Relaxed structures: FeN

In FeN, every N atom was replaced by O, P or As. Each began in the structure of FeN, and the atoms and the lattice relaxed within its symmetry.

FeN (F-43m), relaxed in LDA:
{"group": "F-43m", "cell": {"a": 4.14}, "sites": [["Fe", "4a", 0, 0, 0], ["N", "4d", 0.25, 0.25, 0.75]]}

FeO (F-43m), spin-polarized, not the ground state, unstable to distortion according to a learned potential, relaxed in LDA:
{"group": "F-43m", "cell": {"a": 4.462}, "sites": [["Fe", "4a", 0, 0, 0], ["O", "4d", 0.25, 0.25, 0.75]]}

FeP (F-43m), unstable to distortion according to a learned potential, relaxed in LDA:
{"group": "F-43m", "cell": {"a": 4.868}, "sites": [["Fe", "4a", 0, 0, 0], ["P", "4d", 0.25, 0.25, 0.75]]}

FeAs (F-43m), unstable to distortion according to a learned potential, relaxed in LDA:
{"group": "F-43m", "cell": {"a": 5.118}, "sites": [["As", "4d", 0.25, 0.25, 0.75], ["Fe", "4a", 0, 0, 0]]}

FeO (F-43m), held on the lattice of FeN, spin-polarized, relaxed in LDA:
{"group": "F-43m", "cell": {"a": 4.14}, "sites": [["Fe", "4a", 0, 0, 0], ["O", "4d", 0.25, 0.25, 0.75]]}
